Monoclinic CaTlSbI4Br2 from first principles

CaTlSbI4Br2 was derived from CaTlSbCl6 (P312) by replacing 33.3% of the Cl by Br in an ordered pattern, then replacing Cl by I.

Method
Our DFT code relaxed the cell in r2SCAN, with our DFT code's soft PAW datasets, plane waves to 500 eV, Gaussian smearing of 0.02 eV. That geometry also served for the hybrid HSE06 (our DFT code). A copy was also relaxed with PBEsol (our DFT code).

Computing times, on virtual CPUs of a shared AMD EPYC server
Method | k-points | One run
r2SCAN (our DFT code) | 4×4×4 | 2.7 min on 1 CPU
PBEsol (our DFT code) | 4×4×4 | 80 s on 1 CPU
r2SCAN (our DFT code, second run) | 4×4×4 | 94 s on 1 CPU
TASK (VASP) | 4×4×4 | not given
CAM-B3LYP (VASP) | 2×2×2 | not given
HSE06 (our DFT code) | 2×2×2 | 78 s on 1 CPU
One run is the wall time to compute the 9-atom cell from scratch, at fixed geometry with those k-points, plus any analysis of its bands, orbitals and charges, which differs between methods.

Spin-orbit coupling is left out of the properties listed below, though the crystal holds I, Sb and Tl. The formation energy's elemental references include the Br2 molecule and the I2 molecule.

Structure
data_CaTlSbI4Br2
_symmetry_space_group_name_H-M 'C2'
_symmetry_Int_Tables_number 5
_cell_length_a 7.696
_cell_length_b 13.333
_cell_length_c 7.49
_cell_angle_alpha 90
_cell_angle_beta 91.22
_cell_angle_gamma 90
loop_
_atom_site_label
_atom_site_fract_x
_atom_site_fract_y
_atom_site_fract_z
Br1 0.1872 0.1775 0.294
I1 0.1672 0.8168 0.2511
I2 0.1332 0.5002 0.2622
Ca1 0 0.3233 0.5
Sb1 0 0.6662 0.5
Tl1 0 0.0215 0

Properties
Method | Band gap (eV) | Formation energy (eV/atom) | Volume per atom (Å³) | Bulk modulus (GPa)
r2SCAN | 2.50 | −1.204 | 42.69 | n/a
HSE06 | 2.86 | n/a | n/a | n/a
PBEsol | 2.12 | −1.099 | 40.55 | 14

In r2SCAN the gap is indirect. CAM-B3LYP typically makes a semiconductor's gap 2.5 eV too wide. The hybrid CAM-B3LYP in the program VASP disagrees on the band gap, giving 5.24 eV. TASK in the program GPAW has no result, as it didn't converge within the allowed steps.

Stability
At 0 K, r2SCAN finds a vibration that is very soft or unstable.